Relaxed structures: Li3MoF6

In Li3MoF6 at 15 GPa, every F atom was replaced by Br or I. Each began in the structure of Li3MoF6, and the atoms and the lattice relaxed at 15 GPa within its symmetry.

Li3MoBr6 (Fm-3m), at 15 GPa, relaxed in PBEsol (VASP):
{"group": "Fm-3m", "cell": {"a": 9.303}, "sites": [["Br", "24e", 0, 0, 0.2565], ["Li", "4b", 0, 0, 0.5], ["Li", "8c", 0.25, 0.25, 0.25], ["Mo", "4a", 0, 0, 0]]}

Li3MoI6 (Fm-3m), at 15 GPa, relaxed in PBEsol (VASP):
{"group": "Fm-3m", "cell": {"a": 9.979}, "sites": [["I", "24e", 0, 0, 0.2554], ["Li", "4b", 0, 0, 0.5], ["Li", "8c", 0.25, 0.25, 0.25], ["Mo", "4a", 0, 0, 0]]}
